Relaxed structures: In2TeSe

In a sheet of In2TeSe, a fraction x of the Se atoms was replaced by S. Every composition used one cell of 16 atoms with 4 of these sites, and the atoms and the in-plane lattice relaxed.

A sheet of In8Te4Se3S, relaxed in PBEsol (Quantum ESPRESSO):
16
Lattice="8.2363 0 0 -4.1182 7.1329 0 0 0 18.4611" pbc="T T F"
Se 4.118 0.001 6.493
Se 2.06 3.566 6.493
Se 6.176 3.566 6.493
S 0 0 6.657
In 2.033 1.174 7.702
In 6.204 1.174 7.702
In 0 4.755 7.702
In 4.118 4.786 7.702
In 2.052 1.185 10.471
In 6.184 1.185 10.471
In 0 4.755 10.469
In 4.118 4.763 10.471
Te 4.118 0.001 11.946
Te 2.06 3.566 11.946
Te 6.176 3.566 11.946
Te 0 0 11.965

A sheet of In4Te2SeS, relaxed in PBEsol (Quantum ESPRESSO):
16
Lattice="8.197 0.0006 0 -4.098 7.0991 0 0 0 18.4308" pbc="T T F"
Se 4.099 0 6.46
Se -2.049 3.55 6.46
S 2.051 3.549 6.628
S -4.096 7.098 6.628
In 2.026 1.197 7.676
In 6.174 1.169 7.675
In 0.026 4.718 7.675
In 4.075 4.747 7.676
In 2.042 1.188 10.446
In 6.153 1.181 10.442
In 0.005 4.73 10.442
In 4.091 4.737 10.446
Te 0 0 11.944
Te 4.097 0.001 11.927
Te 2.049 3.55 11.944
Te 6.146 3.551 11.927

A sheet of In8Te4SeS3, relaxed in PBEsol (Quantum ESPRESSO):
16
Lattice="8.161 0 0 -4.0805 7.0676 0 0 0 18.4005" pbc="T T F"
Se 4.08 0 6.425
S 0 -0.001 6.598
S -2.041 3.534 6.598
S 2.041 3.534 6.598
In 2.017 1.191 7.647
In 6.144 1.191 7.647
In 0 4.685 7.647
In 4.08 4.712 7.651
In 2.035 1.181 10.416
In 6.126 1.181 10.416
In 0 4.706 10.416
In 4.08 4.712 10.423
Te 0 0 11.922
Te 4.08 0 11.908
Te -2.04 3.534 11.922
Te 2.04 3.534 11.922

A sheet of In2TeS, relaxed in PBEsol (Quantum ESPRESSO):
16
Lattice="8.1255 0 0 -4.0627 7.0369 0 0 0 18.3702" pbc="T T F"
S 0 0 6.565
S 4.063 0 6.565
S -2.031 3.518 6.565
S 2.031 3.518 6.565
In 2.031 1.173 7.622
In 6.094 1.173 7.622
In 0 4.691 7.622
In 4.063 4.691 7.622
In 2.031 1.173 10.392
In 6.094 1.173 10.392
In 0 4.691 10.392
In 4.063 4.691 10.392
Te 0 0 11.902
Te 4.063 0 11.902
Te -2.031 3.518 11.902
Te 2.031 3.518 11.902
